Relaxed structures: SnCoGe

In SnCoGe, one Ge atom in 8 was replaced by As, In or Pb. All runs used one cell of 24 atoms, in which the atoms and the lattice relaxed.

SnCoGe (F-43m), relaxed in optPBE-vdW (VASP):
{"group": "F-43m", "cell": {"a": 5.991}, "sites": [["Co", "4a", 0, 0, 0], ["Ge", "4c", 0.25, 0.25, 0.25], ["Sn", "4d", 0.25, 0.25, 0.75]]}

SnCoGe (F-43m), relaxed in r2SCAN+SOC (our DFT code):
{"group": "F-43m", "cell": {"a": 5.891}, "sites": [["Co", "4a", 0, 0, 0], ["Ge", "4c", 0.25, 0.25, 0.25], ["Sn", "4d", 0.25, 0.25, 0.75]]}

SnCoGe (F-43m), relaxed in HSE06 (our DFT code):
{"group": "F-43m", "cell": {"a": 5.861}, "sites": [["Co", "4a", 0, 0, 0], ["Ge", "4c", 0.25, 0.25, 0.25], ["Sn", "4d", 0.25, 0.25, 0.75]]}

SnCoGe (F-43m), relaxed in HISS (our DFT code):
{"group": "F-43m", "cell": {"a": 5.81}, "sites": [["Co", "4a", 0, 0, 0], ["Ge", "4c", 0.25, 0.25, 0.25], ["Sn", "4d", 0.25, 0.25, 0.75]]}

As substituting for Ge in SnCoGe (F-43m), 1 in 8, relaxed in r2SCAN (our DFT code):
{"group": "F-43m", "cell": {"a": 11.791}, "sites": [["As", "4a", 0, 0, 0], ["Co", "16e", 0.124, 0.124, 0.124], ["Co", "16e", 0.1254, 0.1254, 0.6254], ["Ge", "4b", 0, 0, 0.5], ["Ge", "24g", 0.0003, 0.25, 0.75], ["Sn", "4c", 0.25, 0.25, 0.25], ["Sn", "4d", 0.25, 0.25, 0.75], ["Sn", "24f", 0, 0, 0.2522]]}

As substituting for Ge in SnCoGe (F-43m), 1 in 8, relaxed in PBEsol (our DFT code):
{"group": "F-43m", "cell": {"a": 11.751}, "sites": [["As", "4a", 0, 0, 0], ["Co", "16e", 0.1241, 0.1241, 0.1241], ["Co", "16e", 0.1254, 0.1254, 0.6254], ["Ge", "4b", 0, 0, 0.5], ["Ge", "24g", 0.0002, 0.25, 0.75], ["Sn", "4c", 0.25, 0.25, 0.25], ["Sn", "4d", 0.25, 0.25, 0.75], ["Sn", "24f", 0, 0, 0.2519]]}

As substituting for Ge in SnCoGe (F-43m), 1 in 8, relaxed in optPBE-vdW (VASP):
{"group": "F-43m", "cell": {"a": 11.99}, "sites": [["As", "4a", 0, 0, 0], ["Co", "16e", 0.1243, 0.1243, 0.1243], ["Co", "16e", 0.1257, 0.1257, 0.6257], ["Ge", "4b", 0, 0, 0.5], ["Ge", "24g", 0.0002, 0.25, 0.75], ["Sn", "4c", 0.25, 0.25, 0.25], ["Sn", "4d", 0.25, 0.25, 0.75], ["Sn", "24f", 0, 0, 0.2521]]}

As substituting for Ge in SnCoGe (F-43m), 1 in 8, relaxed in r2SCAN+SOC (our DFT code):
{"group": "F-43m", "cell": {"a": 11.789}, "sites": [["As", "4a", 0, 0, 0], ["Co", "16e", 0.1239, 0.1239, 0.1239], ["Co", "16e", 0.1254, 0.1254, 0.6254], ["Ge", "4b", 0, 0, 0.5], ["Ge", "24g", 0.0003, 0.25, 0.75], ["Sn", "4c", 0.25, 0.25, 0.25], ["Sn", "4d", 0.25, 0.25, 0.75], ["Sn", "24f", 0, 0, 0.2522]]}

As substituting for Ge in SnCoGe (F-43m), 1 in 8, relaxed in HSE06 (our DFT code):
{"group": "F-43m", "cell": {"a": 11.73}, "sites": [["As", "4a", 0, 0, 0], ["Co", "16e", 0.1234, 0.1234, 0.1234], ["Co", "16e", 0.1252, 0.1252, 0.6252], ["Ge", "4b", 0, 0, 0.5], ["Ge", "24g", 0.0006, 0.25, 0.75], ["Sn", "4c", 0.25, 0.25, 0.25], ["Sn", "4d", 0.25, 0.25, 0.75], ["Sn", "24f", 0, 0, 0.2522]]}

As substituting for Ge in SnCoGe (F-43m), 1 in 8, relaxed in HISS (our DFT code):
{"group": "F-43m", "cell": {"a": 11.64}, "sites": [["As", "4a", 0, 0, 0], ["Co", "16e", 0.1232, 0.1232, 0.1232], ["Co", "16e", 0.1249, 0.1249, 0.6249], ["Ge", "4b", 0, 0, 0.5], ["Ge", "24g", 0.0008, 0.25, 0.75], ["Sn", "4c", 0.25, 0.25, 0.25], ["Sn", "4d", 0.25, 0.25, 0.75], ["Sn", "24f", 0, 0, 0.2522]]}

In substituting for Ge in SnCoGe (F-43m), 1 in 8, relaxed in r2SCAN (our DFT code):
{"group": "F-43m", "cell": {"a": 11.848}, "sites": [["Co", "16e", 0.1253, 0.1253, 0.6253], ["Co", "16e", 0.1291, 0.1291, 0.1291], ["Ge", "4b", 0, 0, 0.5], ["Ge", "24g", 0.0003, 0.25, 0.25], ["In", "4a", 0, 0, 0], ["Sn", "4c", 0.25, 0.25, 0.25], ["Sn", "4d", 0.25, 0.25, 0.75], ["Sn", "24f", 0, 0, 0.2513]]}

In substituting for Ge in SnCoGe (F-43m), 1 in 8, relaxed in PBEsol (our DFT code):
{"group": "F-43m", "cell": {"a": 11.807}, "sites": [["Co", "16e", 0.1253, 0.1253, 0.6253], ["Co", "16e", 0.129, 0.129, 0.129], ["Ge", "4b", 0, 0, 0.5], ["Ge", "24g", 0.0002, 0.25, 0.25], ["In", "4a", 0, 0, 0], ["Sn", "4c", 0.25, 0.25, 0.25], ["Sn", "4d", 0.25, 0.25, 0.75], ["Sn", "24f", 0, 0, 0.2512]]}

In substituting for Ge in SnCoGe (F-43m), 1 in 8, relaxed in optPBE-vdW (VASP):
{"group": "F-43m", "cell": {"a": 12.05}, "sites": [["Co", "16e", 0.1252, 0.1252, 0.6252], ["Co", "16e", 0.129, 0.129, 0.129], ["Ge", "4b", 0, 0, 0.5], ["Ge", "24g", 0.0003, 0.25, 0.25], ["In", "4a", 0, 0, 0], ["Sn", "4c", 0.25, 0.25, 0.25], ["Sn", "4d", 0.25, 0.25, 0.75], ["Sn", "24f", 0, 0, 0.2513]]}

In substituting for Ge in SnCoGe (F-43m), 1 in 8, relaxed in r2SCAN+SOC (our DFT code):
{"group": "F-43m", "cell": {"a": 11.846}, "sites": [["Co", "16e", 0.1253, 0.1253, 0.6253], ["Co", "16e", 0.129, 0.129, 0.129], ["Ge", "4b", 0, 0, 0.5], ["Ge", "24g", 0.0003, 0.25, 0.25], ["In", "4a", 0, 0, 0], ["Sn", "4c", 0.25, 0.25, 0.25], ["Sn", "4d", 0.25, 0.25, 0.75], ["Sn", "24f", 0, 0, 0.2512]]}

In substituting for Ge in SnCoGe (F-43m), 1 in 8, relaxed in HSE06 (our DFT code):
{"group": "F-43m", "cell": {"a": 11.778}, "sites": [["Co", "16e", 0.1254, 0.1254, 0.6254], ["Co", "16e", 0.1292, 0.1292, 0.1292], ["Ge", "4b", 0, 0, 0.5], ["Ge", "24g", 0.0004, 0.25, 0.25], ["In", "4a", 0, 0, 0], ["Sn", "4c", 0.25, 0.25, 0.25], ["Sn", "4d", 0.25, 0.25, 0.75], ["Sn", "24f", 0, 0, 0.2514]]}

In substituting for Ge in SnCoGe (F-43m), 1 in 8, relaxed in HISS (our DFT code):
{"group": "F-43m", "cell": {"a": 11.684}, "sites": [["Co", "16e", 0.1254, 0.1254, 0.6254], ["Co", "16e", 0.1293, 0.1293, 0.1293], ["Ge", "4b", 0, 0, 0.5], ["Ge", "24g", 0.0004, 0.25, 0.25], ["In", "4a", 0, 0, 0], ["Sn", "4c", 0.25, 0.25, 0.25], ["Sn", "4d", 0.25, 0.25, 0.75], ["Sn", "24f", 0, 0, 0.2513]]}

Pb substituting for Ge in SnCoGe (F-43m), 1 in 8, relaxed in r2SCAN (our DFT code):
{"group": "F-43m", "cell": {"a": 11.893}, "sites": [["Co", "16e", 0.1261, 0.1261, 0.6261], ["Co", "16e", 0.1294, 0.1294, 0.1294], ["Ge", "4b", 0, 0, 0.5], ["Ge", "24g", 0.0004, 0.25, 0.25], ["Pb", "4a", 0, 0, 0], ["Sn", "4c", 0.25, 0.25, 0.25], ["Sn", "4d", 0.25, 0.25, 0.75], ["Sn", "24f", 0, 0, 0.2549]]}

Pb substituting for Ge in SnCoGe (F-43m), 1 in 8, relaxed in PBEsol (our DFT code):
{"group": "F-43m", "cell": {"a": 11.851}, "sites": [["Co", "16e", 0.1261, 0.1261, 0.6261], ["Co", "16e", 0.1293, 0.1293, 0.1293], ["Ge", "4b", 0, 0, 0.5], ["Ge", "24g", 0.0004, 0.25, 0.25], ["Pb", "4a", 0, 0, 0], ["Sn", "4c", 0.25, 0.25, 0.25], ["Sn", "4d", 0.25, 0.25, 0.75], ["Sn", "24f", 0, 0, 0.2548]]}

Pb substituting for Ge in SnCoGe (F-43m), 1 in 8, relaxed in optPBE-vdW (VASP):
{"group": "F-43m", "cell": {"a": 12.097}, "sites": [["Co", "16e", 0.1264, 0.1264, 0.6264], ["Co", "16e", 0.1297, 0.1297, 0.1297], ["Ge", "4b", 0, 0, 0.5], ["Ge", "24g", 0.0005, 0.25, 0.25], ["Pb", "4a", 0, 0, 0], ["Sn", "4c", 0.25, 0.25, 0.25], ["Sn", "4d", 0.25, 0.25, 0.75], ["Sn", "24f", 0, 0, 0.2551]]}

Pb substituting for Ge in SnCoGe (F-43m), 1 in 8, relaxed in r2SCAN+SOC (our DFT code):
{"group": "F-43m", "cell": {"a": 11.89}, "sites": [["Co", "16e", 0.1261, 0.1261, 0.6261], ["Co", "16e", 0.1293, 0.1293, 0.1293], ["Ge", "4b", 0, 0, 0.5], ["Ge", "24g", 0.0004, 0.25, 0.25], ["Pb", "4a", 0, 0, 0], ["Sn", "4c", 0.25, 0.25, 0.25], ["Sn", "4d", 0.25, 0.25, 0.75], ["Sn", "24f", 0, 0, 0.2549]]}

Pb substituting for Ge in SnCoGe (F-43m), 1 in 8, relaxed in HSE06 (our DFT code):
{"group": "F-43m", "cell": {"a": 11.833}, "sites": [["Co", "16e", 0.1261, 0.1261, 0.6261], ["Co", "16e", 0.1293, 0.1293, 0.1293], ["Ge", "4b", 0, 0, 0.5], ["Ge", "24g", 0.0004, 0.25, 0.25], ["Pb", "4a", 0, 0, 0], ["Sn", "4c", 0.25, 0.25, 0.25], ["Sn", "4d", 0.25, 0.25, 0.75], ["Sn", "24f", 0, 0, 0.2548]]}

Pb substituting for Ge in SnCoGe (F-43m), 1 in 8, relaxed in HISS (our DFT code):
{"group": "F-43m", "cell": {"a": 11.737}, "sites": [["Co", "16e", 0.1261, 0.1261, 0.6261], ["Co", "16e", 0.1293, 0.1293, 0.1293], ["Ge", "4b", 0, 0, 0.5], ["Ge", "24g", 0.0003, 0.25, 0.25], ["Pb", "4a", 0, 0, 0], ["Sn", "4c", 0.25, 0.25, 0.25], ["Sn", "4d", 0.25, 0.25, 0.75], ["Sn", "24f", 0, 0, 0.2547]]}
